Relaxed structures: BeCd2S3

In BeCd2S3, a fraction x of the Be atoms was replaced by Zn. Every composition used one cell of 12 atoms with 2 of these sites, and the atoms and the lattice relaxed.

BeZnCd4S6 (Cm), relaxed in PBEsol:
{"group": "Cm", "cell": {"a": 6.833, "b": 11.822, "c": 6.405, "beta": 90.04}, "sites": [["Be", "2a", 0.3389, 0.5, 0.5043], ["Cd", "4b", 0.1745, 0.3414, 0.999], ["Cd", "4b", 0.33, 0.1633, 0.5025], ["S", "2a", 0.1241, 0, 0.6364], ["S", "2a", 0.3546, 0.5, 0.1725], ["S", "4b", 0.1877, 0.3538, 0.6067], ["S", "4b", 0.3232, 0.1572, 0.1089], ["Zn", "2a", 0.1517, 0, 0.9999]]}
